Relaxed structures: NaLiAsPN4

One point defect at a time was put into NaLiAsPN4: Li vacancy; P-on-Li antisite; O interstitial. The perfect cell has 32 atoms. Its lattice was held, and the atoms relaxed.

A neutral Li vacancy in NaLiAsPN4 (I-4), 32-atom cell, spin-polarized, relaxed in PBEsol:
{"group": "I-4", "cell": {"a": 6.985, "c": 14.285}, "sites": [["As", "4e", 0, 0, 0.2509], ["As", "4f", 0, 0.5, 0.0007], ["Li", "2a", 0, 0, 0], ["Li", "2c", 0, 0.5, 0.25], ["Li", "2d", 0, 0.5, 0.75], ["N", "8g", 0.0533, 0.2161, 0.1879], ["N", "8g", 0.0542, 0.7085, 0.4332], ["N", "8g", 0.0554, 0.7175, 0.9381], ["N", "8g", 0.056, 0.2196, 0.6888], ["Na", "8g", 0.2447, 0.7528, 0.621], ["P", "8g", 0.2495, 0.2496, 0.1255]]}

A neutral P-on-Li antisite in NaLiAsPN4 (I-4), 32-atom cell, relaxed in PBEsol:
32
Lattice="4.9391 4.9391 0 -4.9391 4.9391 0 0 -4.9391 7.1423" pbc="T T T"
Li 2.441 2.438 0.017
As -0.081 4.91 0
As 4.847 4.982 0.025
N 0.77 3.471 0.646
N 0.745 8.554 0.814
N -0.836 1.328 1.037
N -0.826 6.255 0.96
P 0.124 2.452 1.746
Na 2.371 4.885 1.69
Na -2.463 4.821 1.789
P 0.017 7.434 1.774
N 1.287 6.746 2.534
N 1.269 1.648 2.597
N 3.855 3.295 2.727
N -0.853 3.268 2.84
Li -0.03 0.065 3.537
P 0.182 4.555 3.457
As -2.447 2.505 3.598
As 2.51 2.469 3.593
N 1.703 -1.018 4.386
N -1.715 1.149 4.549
N 1.568 3.818 4.473
N 3.155 1.357 4.765
Na 0.038 -2.392 5.315
P -2.567 0.047 5.422
P 2.407 0.066 5.407
Na -0.084 2.519 5.553
N 1.201 0.804 6.249
N -1.475 -0.813 6.286
N -3.693 0.851 6.277
N 3.46 -0.755 6.367
Li 2.44 2.411 7.053

A neutral O interstitial in NaLiAsPN4 (I-4), 32-atom cell, relaxed in PBEsol:
33
Lattice="4.9391 4.9391 0 -4.9391 4.9391 0 0 -4.9391 7.1423" pbc="T T T"
As -0.049 4.916 0.004
Li -2.441 7.328 0.053
N -0.776 1.324 0.84
N -4.148 3.578 0.862
N 0.808 3.601 0.905
N -0.824 6.255 0.902
Na 2.571 4.874 1.637
P 0.012 2.427 1.751
Na -2.465 4.891 1.813
P 0.035 7.362 1.772
N 1.292 6.579 2.473
N -1.098 3.22 2.644
N 1.16 1.646 2.651
N 3.865 3.229 2.715
Li 0.279 4.704 3.164
As -2.436 2.422 3.517
Li 0.01 -0.036 3.595
As 2.438 2.532 3.559
O -0.585 5.826 4.13
N 1.693 -1.146 4.391
N 1.645 3.853 4.431
N -1.643 1.116 4.466
N 3.166 1.25 4.708
Na -0.014 2.504 5.333
Na 0.084 -2.462 5.446
P 2.402 -0.083 5.417
P -2.465 0.001 5.355
N -1.348 -0.844 6.226
N 1.269 0.76 6.233
N -3.534 0.79 6.314
N -1.392 4.097 6.3
Li 2.472 2.413 7.135
As 0.017 4.915 7.105
